Relaxed structures: TaSiC2

The amount of P in TaSiC2 was varied, by putting it in place of one C atom (next to 3 Si and 1 Ta) in cells of 36, 16 and 8 atoms. In each cell the atoms and the lattice relaxed.

P substituting for C (next to 3 Si and 1 Ta) in TaSiC2 (P3m1), 5.56% P, relaxed in PBEsol (VASP):
{"group": "R3m", "cell": {"a": 9.645, "c": 16.697}, "sites": [["C", "3a", 0, 0, 0.1886], ["C", "3a", 0, 0, 0.5334], ["C", "9b", 0.2121, 0.4242, 0.3348], ["C", "9b", 0.218, 0.109, 0.3398], ["C", "9b", 0.2216, 0.4431, 0.6725], ["C", "18c", 0.001, 0.3364, 0.8552], ["P", "3a", 0, 0, 0.8379], ["Si", "9b", 0.2107, 0.4215, 0.5596], ["Si", "9b", 0.2185, 0.4369, 0.2207], ["Si", "9b", 0.2203, 0.1102, 0.2237], ["Ta", "3a", 0, 0, 0.0584], ["Ta", "3a", 0, 0, 0.3984], ["Ta", "3a", 0, 0, 0.6901], ["Ta", "18c", 0.0017, 0.3336, 0.0597]]}

P substituting for C (next to 3 Si and 1 Ta) in TaSiC2 (P3m1), 12.5% P, relaxed in PBEsol (VASP):
16
Lattice="-3.2331 -0.0307 5.6288 3.2331 -0.0307 5.6288 3.2331 5.6259 -0.0304" pbc="T T T"
C 1.617 4.507 1.909
C 0.156 1.915 1.97
Ta 3.27 3.759 2.876
Ta 1.617 0.858 2.977
P -1.617 0.908 4.761
C 0.013 3.728 5.046
C 3.22 3.728 5.046
C 1.617 0.922 5.271
Si 4.85 4.614 5.592
Si 0.075 1.967 5.73
Si 3.158 1.967 5.73
Si 1.617 4.517 5.676
C 1.617 4.674 7.536
C -0.156 1.884 7.599
Ta 1.617 0.871 7.968
Ta 3.196 3.728 8.505

P substituting for C (next to 3 Si and 1 Ta) in TaSiC2 (P3m1), 25% P, relaxed in PBEsol (VASP):
8
Lattice="1.6375 2.8362 0 1.6375 -2.8362 0 0 0 -11.7679" pbc="T T T"
Si 1.637 -0.945 -11.35
C 1.637 -0.945 -9.512
Ta 1.637 0.945 -8.662
C 1.637 0.945 -6.517
Si 1.637 -0.945 -5.974
C 1.637 -0.945 -4.06
Ta 1.637 0.945 -3.188
P 1.637 0.945 -0.75
